CaNiVO4 (Pmmn)

The starting structure is that of CaNi2O4 (P2/c), with the Ni on one of its sites replaced by V.

Method
VASP relaxed the atoms and the lattice in PBE+U, with PBE PAW potentials (O, Ca_pv, V_pv, Ni_pv), a 520 eV cutoff, Gaussian smearing of 0.05 eV, U = 3.25 eV on V d, U = 6.2 eV on Ni d and 4×5×2 k-points along the computed cell's own vectors. r2SCAN was run once at that geometry, with no U, from the same starting spins. The spins are collinear and spin–orbit coupling is left out, so no moment has an orbital part. An atom's moment is the part within a sphere round it, so the atoms' moments needn't add up to the cell's. In a test, such moments on V to Ni lay typically 0.2 to 0.4 μB from measured ordered moments. In a test, a search of spin orders like the one below ended with antiparallel spins for three in four known antiferromagnets, and with parallel ones for seven in eight ferromagnets.

Computing times, on virtual CPUs of a shared Intel Xeon server
Method | k-points | Work | Runs | Total CPU time
PBE+U (VASP) | 4×5×2 | 1 cell of 28 atoms, relaxed | 10 | 26 h
r2SCAN (VASP) | 4×5×2 | 1 cell of 28 atoms, fixed geometry | 1 | 4.1 h
A total includes any relaxation, mostly from another method's geometry, and further runs for band edges, spin states, other properties or references, whose cells and meshes can differ.

The PBE+U formation energy is against the pure elements, each relaxed by the same method but with no U on V or Ni. It includes the fitted corrections of Wang et al. (2021) that the Materials Project uses: −0.687 eV for each O, −1.700 eV for each V and −2.541 eV for each Ni. In a test on known compounds, such values lay typically 0.05 eV per atom from measured enthalpies, and over 0.18 in one case of ten. It doesn't show whether the crystal is stable against other compounds.

Results
Property | Method and value
Net spin moment of the 28-atom cell | PBE+U gives 12.00 μB, r2SCAN gives 12.01 μB
Formation energy | PBE+U gives −2.408 eV/atom
Volume | PBE+U gives 12.23 Å³ per atom

In PBE+U the state given has parallel spins, and a gap at the computed k-points. Its spins started with sizes of 3 μB on V and 3 μB on Ni. The crystal was first relaxed from a start with parallel spins, and two other patterns of signs were then tried at that geometry. The first state is the one given. The nearest other had antiparallel spins that cancel, and lay within 1 meV per atom of Ni or V of it, above or below. So small a difference leaves the true order open. The relaxation kept the symmetry of the atoms and their starting spins. Any distortions of under 0.02 Å were then averaged out. The crystal started in the space group P2/c and ended in Pmmn.

Structure
The crystal is orthorhombic, Pmmn (No. 59, origin choice 1), with a = 6.010 Å, b = 11.121 Å, c = 5.122 Å. These and the sites are of the conventional cell, and the computed one has 28 atoms.

Element | Site | Position | Spin moment in PBE+U (μB) | Spin moment in r2SCAN (μB)
O | 4e | 0, 0.1529, 0.1801 | 0.00 | 0.02
O | 4e | 0, 0.3363, 0.7948 | 0.01 | 0.04
O | 8g | 0.2506, 0.3547, 0.3460 | 0.05 | 0.09
Ca | 2a | 0, 0, 0.8634 | 0.00 | −0.01
Ca | 2b | 1/2, 0, 0.4731 | 0.02 | 0.02
V | 4e | 0, 0.2367, 0.4939 | 1.06 | 1.06
Ni | 4c | 1/4, 1/4, 0 | 1.75 | 1.60